Al2TeSe (C2)

This crystal was modelled from GaTe (Fm-3m) by replacing Ga by Al, then replacing 50% of the Te by Se in an ordered pattern.

r2SCAN: meta-GGA DFT (our DFT code), gave the structure
PBEsol: plane-wave DFT (our DFT code), relaxed for itself
SevenNet-l3i5: machine-learned potential, relaxed for itself

Computing times, on virtual CPUs of a shared AMD EPYC server
Method | k-points | One run
r2SCAN (our DFT code) | 7×8×8 | 4.6 min on 2 CPUs
PBEsol (our DFT code) | 7×8×8 | 5.3 min on 1 CPU
r2SCAN+rVV10 (VASP) | 7×8×8 | not given
rMS-RPBEl (VASP) | 7×8×8 | not given
HSE06 (our DFT code) | 7×8×8 | 3.6 min on 16 CPUs
HISS (our DFT code) | 7×8×8 | 3.1 min on 16 CPUs
SevenNet-l3i5 | n/a | under 1 s on 1 CPU
One run is the wall time to compute the 12-atom cell from scratch, at fixed geometry with those k-points, plus any analysis of its bands, orbitals and charges, which differs between methods.

The density of states is a broadened average over interpolated bands, and can be 20% or more from the value at the Fermi level itself.

Property | Method and value
Formation energy (eV/atom) | r2SCAN gives −0.308, PBEsol gives −0.318, SevenNet-l3i5 gives −0.265
Volume per atom (Å³) | r2SCAN gives 22.70, PBEsol gives 22.03, SevenNet-l3i5 gives 22.42
Bulk modulus (GPa) | SevenNet-l3i5 gives 54
Density of states within 0.4 eV of E_F (states/eV per atom) | r2SCAN gives 0.37, PBEsol gives 0.40

It has no band gap in r2SCAN. It has none in HSE06 or HISS either.

At 0 K, r2SCAN finds it unstable, with imaginary vibration at the zone centre (down to 91i cm⁻¹), though PBEsol finds no imaginary vibration at the zone centre. Its r2SCAN energy of mixing from AlTe and AlSe in the Fm-3m structure is +17 meV/atom.

data_Al2TeSe
_symmetry_space_group_name_H-M 'C2'
_symmetry_Int_Tables_number 5
_cell_length_a 6.935
_cell_length_b 12.035
_cell_length_c 6.928
_cell_angle_alpha 90
_cell_angle_beta 109.61
_cell_angle_gamma 90
loop_
_atom_site_label
_atom_site_fract_x
_atom_site_fract_y
_atom_site_fract_z
Al1 0.2503 0.2385 0.248
Al2 0.2409 0.9265 0.2544
Al3 0.2425 0.0774 0.7398
Te1 0 0.7512 0
Te2 0 0.4196 0
Se1 0 0.0818 0
Se2 0 0.5829 0.5
Te3 0 0.2513 0.5
Se3 0 0.9285 0.5